Relaxed structures: InGaPSb

Films of InGaPSb with (11-20) faces were cut to different thicknesses. Each has the bulk's composition, and bare surfaces. Indices refer to the conventional cell of the ordered crystal (P3m1). The in-plane lattice was held at the bulk's, and all atoms relaxed.

The (11-20) surface of InGaPSb (P3m1), 4.2 Å film, relaxed in LDA (CP2K):
8
Lattice="7.0165 0 0 0 7.2178 0 0 0 15.0994" pbc="T T F"
Sb 4.626 5.842 5.963
P 0.933 3.762 6.676
Ga 6.913 5.758 7.188
In 3.316 3.885 7.394
In 3.316 0.276 7.706
Ga 6.913 2.149 7.912
P 0.933 0.154 8.424
Sb 4.626 2.233 9.137

The (11-20) surface of InGaPSb (P3m1), 6.3 Å film, relaxed in LDA (CP2K):
12
Lattice="7.0165 0 0 0 7.2178 0 0 0 17.1988" pbc="T T F"
Sb 4.568 6.26 6.067
P 0.809 3.558 6.553
In 3.273 3.952 6.8
Ga 6.904 5.635 7.064
Sb 4.603 2.306 8.599
Ga 0.279 2.458 8.599
In 3.475 6.959 8.599
P 0.886 7.208 8.599
Ga 6.904 5.635 10.135
In 3.273 3.952 10.398
P 0.809 3.558 10.646
Sb 4.568 6.26 11.132

The (11-20) surface of InGaPSb (P3m1), 8.4 Å film, relaxed in LDA (CP2K):
16
Lattice="7.0165 0 0 0 7.2178 0 0 0 19.2983" pbc="T T F"
Sb 4.582 6.166 5.889
P 0.809 3.618 6.772
In 3.27 4.023 6.981
Ga 6.807 5.674 7.177
In 3.425 7.065 8.291
P 0.871 0.007 8.598
Sb 4.567 2.33 8.709
Ga 0.231 2.395 8.7
Sb 4.567 5.939 10.589
Ga 0.231 6.004 10.599
P 0.871 3.616 10.7
In 3.425 3.456 11.007
Ga 6.807 2.065 12.122
In 3.27 0.415 12.317
P 0.809 0.009 12.526
Sb 4.582 2.557 13.409
